Ti2NbPd8 (C2/m)

The starting structure is a calculated one from the Alexandria database (agm003526530).

We optimised the atoms and lattice with plane-wave r2SCAN in our DFT code, keeping the symmetry. We then ran the hybrid HSE06 (our DFT code) on the result. For comparison we relaxed it with PBEsol (our DFT code) and the machine-learned potential MACE-MPA-0.

Computing times, on virtual CPUs of a shared AMD EPYC server
Method | k-points | One run
r2SCAN (our DFT code) | 9×6×5 | 1.9 min on 2 CPUs
r2SCAN (VASP) | 9×6×5 | not given
PBEsol (our DFT code) | 9×6×5 | 2.5 min on 1 CPU
mBEEF (VASP) | 9×6×5 | not given
r2SCAN+rVV10 (VASP) | 9×6×5 | not given
HSE06 (our DFT code) | 9×6×5 | 70 s on 12 CPUs
MACE-MPA-0 | n/a | under 1 s on 1 CPU
One run is the wall time to compute the 11-atom cell from scratch, at fixed geometry with those k-points, plus any analysis of its bands, orbitals and charges, which differs between methods.

HSE06 tends to make a metal's bands too wide and its moments too large, so a GGA is often nearer to measurement. The density of states is a broadened average over interpolated bands, and can be 20% or more from the value at the Fermi level itself.

The crystal is monoclinic (C2/m). Its primitive cell in extended XYZ format, in Å:
11
Lattice="0 3.9562 0 2.1064 0 -6.0388 -6.9913 -1.9781 0.0187" pbc="T T T"
Ti -1.649 1.978 -3.976
Ti -3.235 0 -2.044
Nb 0 0 0
Pd -4.365 1.978 -3.289
Pd -0.52 0 -2.731
Pd -4.311 1.978 -0.51
Pd -0.574 0 -5.51
Pd -1.614 1.978 -1.181
Pd -3.271 0 -4.839
Pd 0.982 1.978 -4.414
Pd -5.867 0 -1.606

Property | r2SCAN | HSE06 | PBEsol | MACE-MPA-0
Formation energy (eV/atom) | −0.549 | n/a | −0.556 | −0.521
Volume per atom (Å³) | 15.17 | n/a | 14.84 | 15.60
Bulk modulus (GPa) | n/a | n/a | 201 | 167
Density of states within 0.4 eV of E_F (states/eV per atom) | 0.54 | 0.39 | 0.58 | n/a
Shear modulus (GPa) | n/a | n/a | 75 | 60
Debye temperature from elasticity (K) | n/a | n/a | 361 | 326
Highest phonon at Γ (cm⁻¹) | n/a | n/a | 257 | 218

It has no band gap in r2SCAN, and the states at the Fermi level are mainly Ti d and Pd d. It has none in HSE06 either.

At 0 K, PBEsol finds no imaginary vibration at the zone centre.